Crystal record: Y3SeS2 (P-3m1)

The starting structure is a calculated one from the Open Quantum Materials Database.

How was it computed?
Structure relaxed by r2SCAN in our DFT code. Relaxed separately: PBEsol (our DFT code).

Computing times, on virtual CPUs of a shared AMD EPYC server
Method | k-points | One run
r2SCAN (our DFT code) | 11×11×4 | 38 s on 1 CPU
PBEsol (our DFT code) | 11×11×4 | 19 s on 1 CPU
r2SCAN+SOC (our DFT code) | 11×11×4 | 70 s on 1 CPU
HSE06 (our DFT code) | 9×9×3 | 44 s on 4 CPUs
HISS (our DFT code) | 9×9×3 | 46 s on 4 CPUs
One run is the wall time to compute the 6-atom cell from scratch, at fixed geometry with those k-points, plus any analysis of its bands, orbitals and charges, which differs between methods.

The formation energy's elemental references include the S8 molecule. The plasma energy is the unscreened one, from the bands' slopes on the Fermi surface, which was sampled on a fine grid of its own, and not on the k-mesh. It is not the plasmon's energy, which is shifted by transitions between bands. Among metals that have been measured, Drude fits to optical data mostly come within 10% of such values for simple and noble metals. They are up to about 40% lower for transition metals and their compounds, and lower still for strongly correlated ones. The mean over directions is a root mean square. The resistivity is only the part that phonons cause in a perfect, ordered crystal, by the Boltzmann equation with harmonic phonons and no thermal expansion. In tests, half of 74 compounds measured 1.1 to 2 times r2SCAN's value, or 1.2 to 2.1 times PBEsol's, in part from their defects. A quarter measured more, carbides often several times as much, and a few about a third less than was computed. The mean over directions is the inverse of the mean conductivity, and is near a polycrystal's value.

What does the calculation predict?
Property | r2SCAN | PBEsol
Formation energy (eV/atom) | −2.209 | −2.057
Volume per atom (Å³) | 22.01 | 21.22
Resistivity from phonons at 300 K (mean over directions), in μΩ cm | 38.5 | 28.1
Drude plasma energy (mean over directions), in eV | 5.34 | 5.45

It has no band gap in r2SCAN, and the states at the Fermi level are mainly Y d. It has none in HSE06 or HISS either. GAM in the program VASP disagrees on the formation energy, giving −1.378 eV/atom.

What is known of its stability?
At 0 K, r2SCAN finds no imaginary vibration in a supercell of 192 atoms.

Where are the atoms?
Trigonal, P-3m1 (No. 164), with a = 3.963 Å, c = 9.712 Å
S 2d (2/3, 1/3, 0.162)
Se 1b (0, 0, 1/2)
Y 1a (0, 0, 0), 2d (1/3, 2/3, 0.317)